Orthorhombic Cu3Au3Ga2 from first principles

This crystal was built from Cu3Ge (Pm-3m) by replacing Ge by Ga, then replacing 50% of the Cu by Au in an ordered pattern.

Our DFT code relaxed the cell in r2SCAN, with our DFT code's soft PAW datasets, plane waves to 500 eV, Gaussian smearing of 0.1 eV. A copy was also relaxed with the hybrid HSE06 (our DFT code), PBEsol (our DFT code) and the machine-learned potential PET-OMAD-S.

Computing times, on virtual CPUs of a shared AMD EPYC server
Method | k-points | One run
r2SCAN (our DFT code) | 11×11×11 | 83 s on 2 CPUs
r2SCAN (GPAW) | 11×11×11 | not given
PBEsol (our DFT code) | 11×11×11 | 1.7 min on 1 CPU
rMS-RPBEl (VASP) | 11×11×11 | not given
MS2 (GPAW) | 11×11×11 | not given
HSE06 (our DFT code) | 9×9×9 | 41 s on 16 CPUs
HSE03 (our DFT code) | 9×9×9 | 42 s on 16 CPUs
PET-OMAD-S | n/a | under 1 s on 1 CPU
One run is the wall time to compute the 8-atom cell from scratch, at fixed geometry with those k-points, plus any analysis of its bands, orbitals and charges, which differs between methods.

A machine-learned potential finds that this structure, once disturbed, distorts and gains at least 21 meV per atom. HSE06 tends to make a metal's bands too wide and its moments too large, so a GGA is often nearer to measurement. The density of states is a broadened average over interpolated bands, and can be 20% or more from the value at the Fermi level itself.

The crystal is orthorhombic, Fmmm (No. 69), with a = 7.394 Å, b = 7.977 Å, c = 8.000 Å. Its sites are Au 8c (0, 1/4, 1/4), 4a (0, 0, 0); Cu 4b (0, 0, 1/2), 8d (1/4, 0, 1/4); Ga 8e (1/4, 1/4, 0).

At 0 K, r2SCAN finds it unstable, with imaginary vibration at the zone centre (down to 47i cm⁻¹).

Property | Method and value
Formation energy (eV/atom) | r2SCAN gives −0.058, HSE06 gives −0.123, PBEsol gives −0.092, PET-OMAD-S gives −0.089
Volume per atom (Å³) | r2SCAN gives 14.75, HSE06 gives 15.01, PBEsol gives 14.48, PET-OMAD-S gives 14.46
Bulk modulus (GPa) | PBEsol gives 151, PET-OMAD-S gives 133
Density of states within 0.4 eV of E_F (states/eV per atom) | r2SCAN gives 0.30, HSE06 gives 0.23, PBEsol gives 0.32

It has no band gap in r2SCAN. It has none in HSE06 or HSE03 either.